Relaxed structures: SrSbBiO6

A uniaxial stress strained SrSbBiO6 along [11-20]. Positive strain is tensile. The atoms and the rest of the lattice relaxed, so that the only stress is the imposed one.

SrSbBiO6 (P312), relaxed in OFR2 (VASP):
{"group": "P312", "cell": {"a": 5.448, "c": 5.34}, "sites": [["Bi", "1b", 0, 0, 0.5], ["O", "6l", 0.3483, 0.0475, 0.2851], ["Sb", "1f", "2/3", "1/3", 0.5], ["Sr", "1c", "1/3", "2/3", 0]]}

SrSbBiO6 (P312), -3% uniaxial strain along [11-20], relaxed in r2SCAN (our DFT code):
{"group": "C2", "cell": {"a": 5.271, "b": 9.549, "c": 5.422, "beta": 90.95}, "sites": [["Bi", "2b", 0, 0.336, 0.5], ["O", "4c", 0.1242, 0.5076, 0.2895], ["O", "4c", 0.1689, 0.8085, 0.2894], ["O", "4c", 0.1899, 0.1833, 0.291], ["Sb", "2b", 0, 0.6645, 0.5], ["Sr", "2a", 0, 0.0007, 0]]}

SrSbBiO6 (P312), -3% uniaxial strain along [11-20], relaxed in PBEsol (our DFT code):
{"group": "C2", "cell": {"a": 5.276, "b": 9.557, "c": 5.398, "beta": 90.91}, "sites": [["Bi", "2b", 0, 0.336, 0.5], ["O", "4c", 0.125, 0.5075, 0.2865], ["O", "4c", 0.1686, 0.809, 0.2866], ["O", "4c", 0.1893, 0.1829, 0.2881], ["Sb", "2b", 0, 0.6645, 0.5], ["Sr", "2a", 0, 0.0007, 0]]}

SrSbBiO6 (P312), -3% uniaxial strain along [11-20], relaxed in OFR2 (VASP):
{"group": "C2", "cell": {"a": 5.284, "b": 9.574, "c": 5.39, "beta": 90.97}, "sites": [["Bi", "2b", 0, 0.336, 0.5], ["O", "4c", 0.1243, 0.5077, 0.2853], ["O", "4c", 0.1683, 0.8087, 0.2854], ["O", "4c", 0.1894, 0.1831, 0.287], ["Sb", "2b", 0, 0.6645, 0.5], ["Sr", "2a", 0, 0.0006, 0]]}

SrSbBiO6 (P312), -1.5% uniaxial strain along [11-20], relaxed in r2SCAN (our DFT code):
{"group": "C2", "cell": {"a": 5.353, "b": 9.479, "c": 5.399, "beta": 90.45}, "sites": [["Bi", "2b", 0, 0.3346, 0.5], ["O", "4c", 0.1255, 0.5075, 0.2895], ["O", "4c", 0.1726, 0.8089, 0.2893], ["O", "4c", 0.1943, 0.1833, 0.29], ["Sb", "2b", 0, 0.6656, 0.5], ["Sr", "2a", 0, 0.0003, 0]]}

SrSbBiO6 (P312), -1.5% uniaxial strain along [11-20], relaxed in PBEsol (our DFT code):
{"group": "C2", "cell": {"a": 5.357, "b": 9.487, "c": 5.375, "beta": 90.43}, "sites": [["Bi", "2b", 0, 0.3346, 0.5], ["O", "4c", 0.1264, 0.5074, 0.2866], ["O", "4c", 0.1723, 0.8094, 0.2864], ["O", "4c", 0.1937, 0.1829, 0.2872], ["Sb", "2b", 0, 0.6656, 0.5], ["Sr", "2a", 0, 0.0004, 0]]}

SrSbBiO6 (P312), -1.5% uniaxial strain along [11-20], relaxed in OFR2 (VASP):
{"group": "C2", "cell": {"a": 5.366, "b": 9.505, "c": 5.365, "beta": 90.47}, "sites": [["Bi", "2b", 0, 0.3347, 0.5], ["O", "4c", 0.1257, 0.5076, 0.2853], ["O", "4c", 0.1721, 0.8091, 0.2852], ["O", "4c", 0.1938, 0.183, 0.286], ["Sb", "2b", 0, 0.6656, 0.5], ["Sr", "2a", 0, 0.0003, 0]]}

SrSbBiO6 (P312), +1.5% uniaxial strain along [11-20], relaxed in r2SCAN (our DFT code):
{"group": "C2", "cell": {"a": 5.516, "b": 9.349, "c": 5.352, "beta": 90.4}, "sites": [["Bi", "2b", 0, 0.6679, 0.5], ["O", "4c", 0.1264, 0.4926, 0.7113], ["O", "4c", 0.1783, 0.1901, 0.7107], ["O", "4c", 0.2014, 0.817, 0.7115], ["Sb", "2b", 0, 0.3323, 0.5], ["Sr", "2a", 0, 0.0004, 0]]}

SrSbBiO6 (P312), +1.5% uniaxial strain along [11-20], relaxed in PBEsol (our DFT code):
{"group": "C2", "cell": {"a": 5.52, "b": 9.357, "c": 5.328, "beta": 90.39}, "sites": [["Bi", "2b", 0, 0.6679, 0.5], ["O", "4c", 0.1274, 0.4927, 0.7141], ["O", "4c", 0.178, 0.1895, 0.7136], ["O", "4c", 0.2007, 0.8174, 0.7143], ["Sb", "2b", 0, 0.3323, 0.5], ["Sr", "2a", 0, 0.0004, 0]]}

SrSbBiO6 (P312), +1.5% uniaxial strain along [11-20], relaxed in OFR2 (VASP):
{"group": "C2", "cell": {"a": 5.529, "b": 9.373, "c": 5.315, "beta": 90.4}, "sites": [["Bi", "2b", 0, 0.6679, 0.5], ["O", "4c", 0.127, 0.4926, 0.7155], ["O", "4c", 0.1781, 0.1898, 0.7149], ["O", "4c", 0.2013, 0.8173, 0.7157], ["Sb", "2b", 0, 0.3323, 0.5], ["Sr", "2a", 0, 0.0003, 0]]}

SrSbBiO6 (P312), +3% uniaxial strain along [11-20], relaxed in r2SCAN (our DFT code):
{"group": "C2", "cell": {"a": 5.598, "b": 9.289, "c": 5.329, "beta": 90.77}, "sites": [["Bi", "2b", 0, 0.6691, 0.5], ["O", "4c", 0.1262, 0.4927, 0.712], ["O", "4c", 0.1805, 0.1894, 0.7106], ["O", "4c", 0.2042, 0.8173, 0.712], ["Sb", "2b", 0, 0.3312, 0.5], ["Sr", "2a", 0, 0.0008, 0]]}

SrSbBiO6 (P312), +3% uniaxial strain along [11-20], relaxed in PBEsol (our DFT code):
{"group": "C2", "cell": {"a": 5.602, "b": 9.297, "c": 5.305, "beta": 90.73}, "sites": [["Bi", "2b", 0, 0.6691, 0.5], ["O", "4c", 0.1271, 0.4928, 0.7149], ["O", "4c", 0.1802, 0.1889, 0.7134], ["O", "4c", 0.2035, 0.8177, 0.7148], ["Sb", "2b", 0, 0.3313, 0.5], ["Sr", "2a", 0, 0.0008, 0]]}

SrSbBiO6 (P312), +3% uniaxial strain along [11-20], relaxed in OFR2 (VASP):
{"group": "C2", "cell": {"a": 5.611, "b": 9.312, "c": 5.291, "beta": 90.77}, "sites": [["Bi", "2b", 0, 0.6691, 0.5], ["O", "4c", 0.1268, 0.4927, 0.7163], ["O", "4c", 0.1804, 0.1891, 0.7148], ["O", "4c", 0.2042, 0.8176, 0.7162], ["Sb", "2b", 0, 0.3313, 0.5], ["Sr", "2a", 0, 0.0007, 0]]}

SrSbBiO6 (P312), +3% uniaxial strain along [11-20], other dimensions held, relaxed in r2SCAN (our DFT code):
{"group": "C2", "cell": {"a": 5.597, "b": 9.413, "c": 5.375, "beta": 90.0}, "sites": [["Bi", "2b", 0, 0.3318, 0.5], ["O", "4c", 0.1238, 0.5074, 0.2902], ["O", "4c", 0.1776, 0.8095, 0.2912], ["O", "4c", 0.2012, 0.1835, 0.2902], ["Sb", "2b", 0, 0.668, 0.5], ["Sr", "2a", 0, 0.9994, 0]]}

SrSbBiO6 (P312), +3% uniaxial strain along [11-20], other dimensions held, relaxed in PBEsol (our DFT code):
{"group": "C2", "cell": {"a": 5.602, "b": 9.42, "c": 5.351, "beta": 90.0}, "sites": [["Bi", "2b", 0, 0.3318, 0.5], ["O", "4c", 0.1248, 0.5073, 0.2874], ["O", "4c", 0.1774, 0.8101, 0.2884], ["O", "4c", 0.2005, 0.183, 0.2874], ["Sb", "2b", 0, 0.668, 0.5], ["Sr", "2a", 0, 0.9994, 0]]}

SrSbBiO6 (P312), +3% uniaxial strain along [11-20], other dimensions held, relaxed in OFR2 (VASP):
{"group": "C2", "cell": {"a": 5.611, "b": 9.435, "c": 5.341, "beta": 90.0}, "sites": [["Bi", "2b", 0, 0.3318, 0.5], ["O", "4c", 0.1248, 0.5075, 0.2863], ["O", "4c", 0.1774, 0.8098, 0.2872], ["O", "4c", 0.201, 0.1831, 0.2862], ["Sb", "2b", 0, 0.668, 0.5], ["Sr", "2a", 0, 0.9995, 0]]}
